Relaxed structures: NaBiS2

The crystal structure of NaBiS2 was changed from R-3m to P4/mmm or I41/amd. The composition was held, and the atoms and the lattice relaxed within each structure's symmetry.

NaBiS2 (I41/amd), unstable to distortion according to a learned potential, relaxed in PBE (GPAW):
{"group": "I4_1/amd", "origin": 2, "cell": {"a": 5.689, "c": 11.837}, "sites": [["Bi", "4b", 0, 0.25, 0.375], ["Na", "4a", 0, 0.25, 0.875], ["S", "8e", 0, 0.25, 0.1362]]}
